Relaxed structures: Sn2GeSi

In Sn2GeSi, every Sn atom was replaced by C or Pb. Each began in the structure of Sn2GeSi, and the atoms and the lattice relaxed within its symmetry.

Pb2GeSi (R3m), held on the lattice of Sn2GeSi, relaxed in LDA (Quantum ESPRESSO):
{"group": "R3m", "cell": {"a": 4.211, "c": 21.136}, "sites": [["Ge", "3a", 0, 0, 0.8], ["Pb", "3a", 0, 0, 0.218], ["Pb", "3a", 0, 0, 0.6578], ["Si", "3a", 0, 0, 0.0742]]}
